Relaxed structures: CaB2SnO6

In CaB2SnO6, every Ca atom was replaced by Mg or Sr. Each began in the structure of CaB2SnO6, and the atoms and the lattice relaxed within its symmetry.

CaB2SnO6 (R-3), relaxed in PBEsol (VASP):
{"group": "R-3", "cell": {"a": 4.877, "c": 16.059}, "sites": [["B", "6c", 0, 0, 0.2395], ["Ca", "3a", 0, 0, 0], ["O", "18f", 0.0263, 0.7307, 0.2422], ["Sn", "3b", 0, 0, 0.5]]}

MgB2SnO6 (R-3), relaxed in PBEsol (VASP):
{"group": "R-3", "cell": {"a": 4.729, "c": 14.898}, "sites": [["B", "6c", 0, 0, 0.248], ["Mg", "3a", 0, 0, 0], ["O", "18f", 0.0007, 0.708, 0.2487], ["Sn", "3b", 0, 0, 0.5]]}
